Relaxed structures: TlBi2

In TlBi2, every Tl atom was replaced by Zn or In. Each began in the structure of TlBi2, and the atoms and the lattice relaxed within its symmetry.

TlBi2 (P6/mmm), relaxed in PBEsol (GPAW):
{"group": "P6/mmm", "cell": {"a": 5.619, "c": 3.356}, "sites": [["Bi", "2d", "1/3", "2/3", 0.5], ["Tl", "1a", 0, 0, 0]]}

TlBi2 (P6/mmm), relaxed in PBEsol+SOC (VASP):
{"group": "P6/mmm", "cell": {"a": 5.646, "c": 3.373}, "sites": [["Bi", "2d", "1/3", "2/3", 0.5], ["Tl", "1a", 0, 0, 0]]}

TlBi2 (P6/mmm), relaxed in r2SCAN+D3(BJ) (VASP):
{"group": "P6/mmm", "cell": {"a": 5.649, "c": 3.41}, "sites": [["Bi", "2d", "1/3", "2/3", 0.5], ["Tl", "1a", 0, 0, 0]]}

ZnBi2 (P6/mmm), unstable to distortion according to a learned potential, relaxed in PBEsol (GPAW):
{"group": "P6/mmm", "cell": {"a": 5.426, "c": 3.236}, "sites": [["Bi", "2d", "1/3", "2/3", 0.5], ["Zn", "1a", 0, 0, 0]]}

ZnBi2 (P6/mmm), unstable to distortion according to a learned potential, relaxed in PBEsol+SOC (VASP):
{"group": "P6/mmm", "cell": {"a": 5.475, "c": 3.252}, "sites": [["Bi", "2d", "1/3", "2/3", 0.5], ["Zn", "1a", 0, 0, 0]]}

ZnBi2 (P6/mmm), unstable to distortion according to a learned potential, relaxed in r2SCAN+D3(BJ) (VASP):
{"group": "P6/mmm", "cell": {"a": 5.461, "c": 3.251}, "sites": [["Bi", "2d", "1/3", "2/3", 0.5], ["Zn", "1a", 0, 0, 0]]}

InBi2 (P6/mmm), unstable to distortion according to a learned potential, relaxed in PBEsol+SOC (VASP):
{"group": "P6/mmm", "cell": {"a": 5.636, "c": 3.325}, "sites": [["Bi", "2d", "1/3", "2/3", 0.5], ["In", "1a", 0, 0, 0]]}

InBi2 (P6/mmm), unstable to distortion according to a learned potential, relaxed in r2SCAN+D3(BJ) (VASP):
{"group": "P6/mmm", "cell": {"a": 5.669, "c": 3.294}, "sites": [["Bi", "2d", "1/3", "2/3", 0.5], ["In", "1a", 0, 0, 0]]}
